Relaxed structures: CeVO4

Biaxial strain was applied to CeVO4 in the (100) plane. Positive strain is tensile. The atoms and the rest of the lattice relaxed, so that the only stress is the imposed one.

CeVO4 (I41/amd), spin-polarized, unstable to distortion according to a learned potential, relaxed in PBE (VASP):
{"group": "I4_1/amd", "origin": 2, "cell": {"a": 7.371, "c": 6.476}, "sites": [["Ce", "4b", 0, 0.25, 0.375], ["O", "16h", 0, 0.0686, 0.7035], ["V", "4a", 0, 0.25, 0.875]]}

CeVO4 (I41/amd), spin-polarized, unstable to distortion according to a learned potential, relaxed in r2SCAN (VASP):
{"group": "I4_1/amd", "origin": 2, "cell": {"a": 7.326, "c": 6.462}, "sites": [["Ce", "4b", 0, 0.25, 0.375], ["O", "16h", 0, 0.0679, 0.7058], ["V", "4a", 0, 0.25, 0.875]]}

CeVO4 (I41/amd), -1.6% biaxial strain in the (100) plane, spin-polarized, relaxed in PBE (VASP):
{"group": "Imma", "cell": {"a": 7.253, "b": 7.434, "c": 6.372}, "sites": [["Ce", "4e", 0, 0.25, 0.1272], ["O", "8h", 0, 0.0686, 0.7981], ["O", "8i", 0.1835, 0.25, 0.4533], ["V", "4e", 0, 0.25, 0.628]]}

CeVO4 (I41/amd), -0.8% biaxial strain in the (100) plane, spin-polarized, relaxed in PBE (VASP):
{"group": "Imma", "cell": {"a": 7.312, "b": 7.4, "c": 6.424}, "sites": [["Ce", "4e", 0, 0.25, 0.126], ["O", "8h", 0, 0.0686, 0.7973], ["O", "8i", 0.1824, 0.25, 0.4533], ["V", "4e", 0, 0.25, 0.6264]]}

CeVO4 (I41/amd), +0.8% biaxial strain in the (100) plane, spin-polarized, relaxed in PBE (VASP):
{"group": "Imma", "cell": {"a": 7.341, "b": 7.43, "c": 6.527}, "sites": [["Ce", "4e", 0, 0.25, 0.1259], ["O", "8h", 0, 0.0697, 0.7961], ["O", "8i", 0.1815, 0.25, 0.4543], ["V", "4e", 0, 0.25, 0.6262]]}

CeVO4 (I41/amd), +1.6% biaxial strain in the (100) plane, spin-polarized, relaxed in PBE (VASP):
{"group": "Imma", "cell": {"a": 7.311, "b": 7.489, "c": 6.579}, "sites": [["Ce", "4e", 0, 0.25, 0.1267], ["O", "8h", 0, 0.0708, 0.7954], ["O", "8i", 0.1817, 0.25, 0.455], ["V", "4e", 0, 0.25, 0.6273]]}

CeVO4 (I41/amd), +1.6% biaxial strain in the (100) plane, spin-polarized, relaxed in r2SCAN (VASP):
{"group": "Imma", "cell": {"a": 7.268, "b": 7.442, "c": 6.566}, "sites": [["Ce", "4e", 0, 0.25, 0.1253], ["O", "8h", 0, 0.0704, 0.7927], ["O", "8i", 0.1819, 0.25, 0.4564], ["V", "4e", 0, 0.25, 0.6271]]}

CeVO4 (I41/amd), +1.6% biaxial strain in the (100) plane, other dimensions held, spin-polarized, relaxed in PBE (VASP):
{"group": "Imma", "cell": {"a": 7.371, "b": 7.489, "c": 6.579}, "sites": [["Ce", "4e", 0, 0.25, 0.126], ["O", "8h", 0, 0.071, 0.7953], ["O", "8i", 0.1807, 0.25, 0.4548], ["V", "4e", 0, 0.25, 0.6264]]}
